Fe4Co6AlGa (I4/mmm)

Fe4Co6AlGa was built from Fe2Co3Al (P4/mmm; itself made from CoFe by substitution) by replacing 50% of the Al by Ga in an ordered pattern.

Method
PBE: plane-wave DFT (VASP), gave the structure
PET-OMat-S: machine-learned potential, relaxed for itself
r2SCAN: meta-GGA DFT (VASP), at the PBE geometry

Computing times, on virtual CPUs of a shared server
Method | k-points | One run
PBE (VASP) | 8×8×8 | 2.8 min on 8 CPUs
r2SCAN (VASP) | 8×8×8 | 9.4 min on 16 CPUs
PET-OMat-S | n/a | 1.3 s on 1 CPU
One run is the wall time to compute the 12-atom cell from scratch, at fixed geometry with those k-points, plus any analysis of its bands, orbitals and charges, which differs between methods.

The density of states is a broadened average over interpolated bands, and can be 20% or more from the value at the Fermi level itself. The spins were started parallel, and another order may lie lower.

Structure
The crystal is tetragonal (I4/mmm). Its primitive cell in extended XYZ format, in Å:
12
Lattice="-2.8591 2.8591 0 -2.8591 -2.8591 0 2.8591 0 8.5375" pbc="T T T"
Ga 0 0 0
Al -2.859 0 0
Fe 0 0 5.688
Fe -2.859 0 5.685
Fe 0 0 2.852
Fe -2.859 0 2.85
Co -1.43 -1.43 7.05
Co -1.43 1.43 7.05
Co -1.43 -1.43 1.487
Co -1.43 1.43 1.487
Co -1.43 -1.43 4.269
Co -1.43 1.43 4.269

Stability
At 0 K, PET-OMat-S finds no imaginary vibration in a supercell of 48 atoms.

Properties
Property | PBE | PET-OMat-S | r2SCAN
Formation energy (eV/atom) | −0.189 | −0.186 | n/a
Spin moment per atom (μB) | 1.63 | n/a | 1.70
Volume per atom (Å³) | 11.63 | 11.64 | n/a
Bulk modulus (GPa) | n/a | 173 | n/a
Density of states within 0.4 eV of E_F (states/eV per atom) | 0.53 | n/a | 0.29

It has no band gap in PBE, and the states at the Fermi level are mainly Co d and Fe d.